Tetragonal CaSc4Zn5 from first principles

The starting structure is a calculated one, made by putting other elements into a structure from the Materials Project or the Crystallography Open Database and relaxing it with the learned potential PET-OMat.

How was it computed?
Our DFT code relaxed the cell in r2SCAN, with our DFT code's soft PAW datasets, plane waves to 500 eV, Gaussian smearing of 0.1 eV. That geometry also served for the hybrid HSE06 (our DFT code). A copy was also relaxed with PBEsol (our DFT code).

Computing times, on virtual CPUs of a shared AMD EPYC server
Method | k-points | One run
r2SCAN (our DFT code) | 9×9×2 | 53 s on 1 CPU
r2SCAN (VASP) | 9×9×2 | not given
PBEsol (our DFT code) | 9×9×2 | 32 s on 1 CPU
mBEEF (VASP) | 9×9×2 | not given
r2SCAN+rVV10 (our DFT code) | 9×9×2 | 49 s on 1 CPU
HSE06 (our DFT code) | 9×9×2 | 37 s on 6 CPUs
One run is the wall time to compute the 10-atom cell from scratch, at fixed geometry with those k-points, plus any analysis of its bands, orbitals and charges, which differs between methods.

HSE06 tends to make a metal's bands too wide and its moments too large, so a GGA is often nearer to measurement. The density of states is a broadened average over interpolated bands, and can be 20% or more from the value at the Fermi level itself.

Where are the atoms?
The crystal is tetragonal (P4/mmm). Its primitive cell in JSON:
{"lattice_angstrom": [[3.3833, 0.0, 0.0], [0.0, 3.3833, 0.0], [0.0, 0.0, 16.9896]], "species": ["Ca", "Sc", "Sc", "Sc", "Sc", "Zn", "Zn", "Zn", "Zn", "Zn"], "fractional": [[0.0, 0.0, 0.0], [0.0, 0.0, 0.2102], [0.0, 0.0, 0.7898], [0.0, 0.0, 0.4033], [0.0, 0.0, 0.5967], [0.5, 0.5, 0.5], [0.5, 0.5, 0.1202], [0.5, 0.5, 0.8798], [0.5, 0.5, 0.3064], [0.5, 0.5, 0.6936]]}

What does the calculation predict?
Property | r2SCAN | HSE06 | PBEsol
Formation energy (eV/atom) | −0.377 | n/a | −0.343
Volume per atom (Å³) | 19.45 | n/a | 18.91
Bulk modulus (GPa) | n/a | n/a | 71
Density of states at E_F (states/eV per atom) | 0.70 | 0.53 | 0.83
Shear modulus (GPa) | n/a | n/a | 43

It has no band gap in r2SCAN, and the states at the Fermi level are mainly Sc d. It has none in HSE06 either.

What is known of its stability?
At 0 K, PBEsol finds no imaginary vibration at the zone centre.